Relaxed structures: EuSrTi2O6

Biaxial strain was applied to EuSrTi2O6 in the (001) plane. Positive strain is tensile. The atoms and the rest of the lattice relaxed, so that the only stress is the imposed one.

EuSrTi2O6 (I-42m), -1.5% biaxial strain in the (001) plane, spin-polarized, relaxed in PBEsol (VASP):
{"group": "I-42m", "cell": {"a": 5.375, "c": 7.931}, "sites": [["Eu", "2a", 0, 0, 0], ["O", "4c", 0, 0.5, 0], ["O", "8i", 0.2032, 0.2032, 0.7555], ["Sr", "2b", 0, 0, 0.5], ["Ti", "4d", 0, 0.5, 0.25]]}

EuSrTi2O6 (I-42m), -0.75% biaxial strain in the (001) plane, spin-polarized, relaxed in PBEsol (VASP):
{"group": "I-42m", "cell": {"a": 5.415, "c": 7.885}, "sites": [["Eu", "2a", 0, 0, 0], ["O", "4c", 0, 0.5, 0], ["O", "8i", 0.2061, 0.2061, 0.7554], ["Sr", "2b", 0, 0, 0.5], ["Ti", "4d", 0, 0.5, 0.25]]}

EuSrTi2O6 (I-42m), +0.75% biaxial strain in the (001) plane, spin-polarized, relaxed in PBEsol (VASP):
{"group": "I-42m", "cell": {"a": 5.497, "c": 7.801}, "sites": [["Eu", "2a", 0, 0, 0], ["O", "4c", 0, 0.5, 0], ["O", "8i", 0.2114, 0.2114, 0.7552], ["Sr", "2b", 0, 0, 0.5], ["Ti", "4d", 0, 0.5, 0.25]]}

EuSrTi2O6 (I-42m), +1.5% biaxial strain in the (001) plane, spin-polarized, relaxed in PBEsol (VASP):
{"group": "I-42m", "cell": {"a": 5.538, "c": 7.763}, "sites": [["Eu", "2a", 0, 0, 0], ["O", "4c", 0, 0.5, 0], ["O", "8i", 0.2137, 0.2137, 0.7551], ["Sr", "2b", 0, 0, 0.5], ["Ti", "4d", 0, 0.5, 0.25]]}

EuSrTi2O6 (I-42m), +1.5% biaxial strain in the (001) plane, other dimensions held, spin-polarized, relaxed in PBEsol (VASP):
{"group": "I-42m", "cell": {"a": 5.538, "c": 7.842}, "sites": [["Eu", "2a", 0, 0, 0], ["O", "4c", 0, 0.5, 0], ["O", "8i", 0.2127, 0.2127, 0.7552], ["Sr", "2b", 0, 0, 0.5], ["Ti", "4d", 0, 0.5, 0.25]]}
